Relaxed structures: HgS

Films of HgS with (10-10) faces were cut to different thicknesses. Each has the bulk's composition, and bare surfaces. The in-plane lattice was held at the bulk's, and all atoms relaxed.

HgS (P3221), relaxed in PBEsol (GPAW):
{"group": "P3_221", "cell": {"a": 4.11, "c": 9.415}, "sites": [["Hg", "3a", 0, 0.3066, "1/3"], ["S", "3b", 0, 0.4888, "5/6"]]}

The (10-10) surface of HgS (P3221), 8.3 Å film, relaxed in PBEsol (GPAW):
14
Lattice="4.1091 0 0 0 9.4155 0 0 0 20.1515" pbc="T T F"
S 0.589 1.91 6.177
Hg 2.693 2.945 6.867
Hg 0.317 6.48 7.639
S 2.952 8.29 7.64
S 1.573 4.632 8.434
Hg 0.43 0.502 8.562
S 1.982 1.569 10.076
Hg 2.307 6.277 10.076
Hg 0.43 2.637 11.589
S 1.573 7.923 11.717
S 2.952 4.264 12.512
Hg 0.317 6.075 12.512
Hg 2.693 0.194 13.285
S 0.589 1.229 13.975

The (10-10) surface of HgS (P3221), 11.9 Å film, relaxed in PBEsol (GPAW):
20
Lattice="4.1091 0 0 0 9.4155 0 0 0 23.7273" pbc="T T F"
S 2.119 5.355 5.616
Hg 0.907 3.364 5.844
S 3.712 1.446 6.154
Hg 0.666 6.644 6.933
Hg 0.705 1.091 8.226
S 3.317 7.965 8.255
S 2.135 1.427 10.109
Hg 3.294 6.546 10.151
Hg 0.76 3.104 11.066
S 3.356 4.8 11.783
S 1.302 7.754 11.944
Hg 2.815 0.035 12.662
S 0.08 1.711 13.618
Hg 1.239 6.008 13.576
Hg 2.76 2.048 15.501
S 1.262 4.59 15.472
Hg 2.72 5.91 16.795
S 1.657 1.692 17.574
Hg 2.961 9.19 17.883
S 0.065 7.199 18.112
